Relaxed structures: Pb4SnTe5

In Pb4SnTe5, one Pb atom in 12 (site 1 of 2) was replaced by In or Bi. All runs used one cell of 30 atoms, in which the atoms and the lattice relaxed.

Pb4SnTe5 (C2/m), relaxed in r2SCAN (VASP):
{"group": "C2/m", "cell": {"a": 7.964, "b": 4.597, "c": 18.983, "beta": 98.07}, "sites": [["Pb", "4i", 0.1011, 0.5, 0.8031], ["Pb", "4i", 0.2003, 0, 0.601], ["Sn", "2a", 0, 0, 0], ["Te", "2d", 0, 0.5, 0.5], ["Te", "4i", 0.0993, 0, 0.2979], ["Te", "4i", 0.1985, 0.5, 0.0954]]}

Pb4SnTe5 (C2/m), relaxed in PBEsol (VASP):
{"group": "C2/m", "cell": {"a": 7.855, "b": 4.535, "c": 18.716, "beta": 98.09}, "sites": [["Pb", "4i", 0.101, 0.5, 0.8031], ["Pb", "4i", 0.2003, 0, 0.601], ["Sn", "2a", 0, 0, 0], ["Te", "2d", 0, 0.5, 0.5], ["Te", "4i", 0.0993, 0, 0.2979], ["Te", "4i", 0.1985, 0.5, 0.0953]]}

In substituting for Pb (site 1 of 2) in Pb4SnTe5 (C2/m), 1 in 12, relaxed in r2SCAN (VASP):
30
Lattice="-0.0003 7.9398 0.0013 6.8756 3.9696 0.0026 -2.2971 -1.3262 -18.7243" pbc="T T T"
Sn -2.26 -1.305 -18.678
Sn -0.031 2.665 -18.676
Sn 2.292 6.581 -18.675
Te 0.011 0.006 -16.912
Te 2.289 3.941 -16.91
Te 4.557 7.952 -16.908
In 2.286 1.32 -15.06
Pb -0.003 5.29 -15.03
Pb 4.58 5.292 -15.029
Te 0.04 2.617 -13.177
Te 4.536 2.619 -13.179
Te 2.286 6.666 -13.176
Pb -0.035 -0.02 -11.297
Pb 2.287 3.997 -11.295
Pb 4.605 7.922 -11.294
Te 2.289 1.322 -9.386
Te -0.004 5.292 -9.369
Te 4.58 5.29 -9.368
Pb 0.012 2.64 -7.49
Pb 4.566 2.636 -7.475
Pb 2.292 6.631 -7.489
Te -0.007 -0.004 -5.574
Te 2.29 3.97 -5.572
Te 4.583 7.938 -5.571
Pb 2.312 1.335 -3.683
Pb -0.017 5.303 -3.67
Pb 4.584 5.273 -3.669
Te 0.002 2.646 -1.757
Te 4.577 2.643 -1.774
Te 2.292 6.618 -1.756

In substituting for Pb (site 1 of 2) in Pb4SnTe5 (C2/m), 1 in 12, relaxed in PBEsol (VASP):
30
Lattice="-0.0019 7.833 0.003 6.7807 3.9148 0.0059 -2.2723 -1.3119 -18.4689" pbc="T T T"
Sn -2.248 -1.298 -18.428
Sn -0.035 2.617 -18.418
Sn 2.247 6.495 -18.415
Te 0.007 0.004 -16.682
Te 2.253 3.882 -16.677
Te 4.487 7.843 -16.674
In 2.248 1.298 -14.852
Pb -0.01 5.215 -14.824
Pb 4.509 5.217 -14.821
Te 0.036 2.581 -12.996
Te 4.472 2.582 -12.997
Te 2.251 6.574 -12.994
Pb -0.041 -0.024 -11.141
Pb 2.252 3.941 -11.14
Pb 4.537 7.813 -11.137
Te 2.257 1.303 -9.258
Te -0.007 5.219 -9.24
Te 4.514 5.218 -9.237
Pb 0.007 2.601 -7.383
Pb 4.497 2.597 -7.376
Pb 2.254 6.539 -7.38
Te -0.005 -0.003 -5.498
Te 2.257 3.917 -5.495
Te 4.519 7.829 -5.492
Pb 2.271 1.311 -3.628
Pb -0.017 5.226 -3.617
Pb 4.516 5.205 -3.614
Te 0.001 2.613 -1.735
Te 4.515 2.607 -1.743
Te 2.261 6.528 -1.732

Bi substituting for Pb (site 1 of 2) in Pb4SnTe5 (C2/m), 1 in 12, relaxed in r2SCAN (VASP):
30
Lattice="0.0189 7.9061 -0.019 6.8753 3.9695 -0.038 -2.2139 -1.2782 -18.9499" pbc="T T T"
Te 4.642 7.975 -17.16
Te 0.137 0.079 -17.085
Te 2.371 3.969 -17.141
Bi 2.346 1.355 -15.274
Pb 4.654 5.314 -15.263
Pb 0.072 5.31 -15.244
Te 4.591 2.65 -13.391
Te 2.362 6.661 -13.355
Te 0.094 2.652 -13.336
Pb 0.051 0.029 -11.392
Pb 2.342 4 -11.422
Pb 4.654 7.934 -11.442
Te 2.325 1.342 -9.495
Te 0.056 5.295 -9.502
Te 4.632 5.307 -9.521
Pb 0.043 2.652 -7.589
Pb 4.61 2.662 -7.588
Pb 2.337 6.617 -7.608
Te 2.327 3.968 -5.655
Te 4.618 7.937 -5.674
Te 0.028 0.016 -5.635
Pb 2.301 1.329 -3.782
Pb 0.016 5.281 -3.755
Pb 4.6 5.28 -3.774
Te 0.014 2.642 -1.776
Te 4.608 2.66 -1.806
Te 2.314 6.597 -1.795
Sn 6.844 3.952 -0.075
Sn 2.277 3.974 -0.025
Sn 4.6 7.891 -0.045

Bi substituting for Pb (site 1 of 2) in Pb4SnTe5 (C2/m), 1 in 12, relaxed in PBEsol (VASP):
30
Lattice="0.0308 7.7845 -0.0219 6.7877 3.9189 -0.0438 -2.1728 -1.2544 -18.7271" pbc="T T T"
Te 2.354 3.919 -16.955
Te 4.602 7.864 -16.977
Te 0.124 0.072 -16.911
Bi 2.334 1.348 -15.088
Pb 0.094 5.233 -15.068
Pb 4.61 5.25 -15.09
Te 0.107 2.613 -13.19
Te 4.541 2.622 -13.242
Te 2.347 6.57 -13.212
Pb 0.056 0.032 -11.255
Pb 2.325 3.942 -11.28
Pb 4.607 7.827 -11.302
Te 2.301 1.328 -9.395
Te 0.067 5.214 -9.397
Te 4.579 5.236 -9.419
Pb 0.049 2.615 -7.486
Pb 4.561 2.633 -7.499
Pb 2.32 6.519 -7.508
Te 0.024 0.014 -5.575
Te 2.302 3.912 -5.597
Te 4.57 7.822 -5.619
Pb 2.279 1.316 -3.719
Pb 0.035 5.202 -3.708
Pb 4.553 5.213 -3.73
Te 0.018 2.601 -1.764
Te 4.538 2.62 -1.796
Te 2.292 6.5 -1.786
Sn 6.781 3.915 -0.061
Sn 4.55 7.79 -0.052
Sn 2.264 3.911 -0.03
